V2ReAl (P42/mmc)

This crystal was derived from V2MoAl (P42/mmc) by replacing Mo by Re.

How was it computed?
Structure relaxed by r2SCAN in the program VASP. Relaxed separately: PBEsol (GPAW), the machine-learned potential PET-OMat-S and TM (VASP).

Computing times, on virtual CPUs of a shared Intel Xeon server
Method | k-points | One run
r2SCAN (VASP) | 7×7×7 | not given
PBEsol (GPAW) | 7×7×7 | 2 min on 2 CPUs
TM (VASP) | 7×7×7 | not given
LAK (VASP) | 7×7×7 | not given
MS1 (VASP) | 7×7×7 | not given
PET-OMat-S | n/a | under 1 s on 1 CPU
PBEsol+DMFT (w2dynamics) | 8×8×8 | not given
One run is the wall time to compute the 8-atom cell from scratch, at fixed geometry with those k-points, plus any analysis of its bands, orbitals and charges, which differs between methods. DMFT's k-points and times are for primitive cells, which can have fewer atoms, and one run covers its bands and all the iterations of its loop.

Optical values are for the mean permittivity over polarisations, from direct transitions, broadened by 0.1 eV or more, and lack excitons, local fields and phonons. They have a k-mesh of their own (14×14×14), which can leave them a few per cent off. Free electrons have Gaussian fillings of 0.2 eV here, and an assumed damping of 0.1 eV. In tests on known metals, the reflectance of orange or red light was typically 5 points off, but up to 30 in coloured ones such as copper and gold. In tests on known crystals, the index and extinction at 193 nm were typically 0.1 off, and at times 0.6. TM is Tao and Mo's meta-GGA, which comes from an expansion of the density matrix. The density of states is a broadened average over interpolated bands, and can be 20% or more from the value at the Fermi level itself.

What does the calculation predict?
Property | r2SCAN | PBEsol | PET-OMat-S | TM
Formation energy (eV/atom) | −0.373 | −0.298 | −0.268 | −0.318
Volume per atom (Å³) | 13.75 | 13.63 | 14.02 | 13.68
Reflectance at 589 nm (%) | 57.6 | 56.3 | n/a | 58.9
Refractive index at 589 nm | 4.20 | 3.80 | n/a | 4.24
Extinction coefficient at 193 nm | 2.20 | 1.90 | n/a | 2.11
Bulk modulus (GPa) | n/a | n/a | 200 | n/a
Density of states at E_F (states/eV per atom) | 0.48 | 0.56 | n/a | 0.52

It has no band gap in r2SCAN, and the states at the Fermi level are mainly V d. In VASP, PBEsol gives a refractive index at 589 nm of 4.21 (while in GPAW it gives 3.80) and an extinction coefficient at 193 nm of 2.12 (while in GPAW it gives 1.90). Dynamical mean-field theory (PBEsol+DMFT in w2dynamics; U = 4.9 eV and J = 0.64 eV on V d) describes the paramagnet at 600 K. Such results depend on U and J. The paramagnet is a Fermi liquid. It has a mass enhancement of 1.2 and no large unscreened d moment.

What is known of its stability?
At 0 K, PET-OMat-S finds no imaginary vibration in a supercell of 64 atoms.

Where are the atoms?
The crystal is tetragonal, P42/mmc (No. 131), with a = 4.725 Å, c = 4.928 Å. Its sites are Al 2c (0, 1/2, 0); V 4j (0.250, 0, 0); Re 2f (1/2, 1/2, 1/4).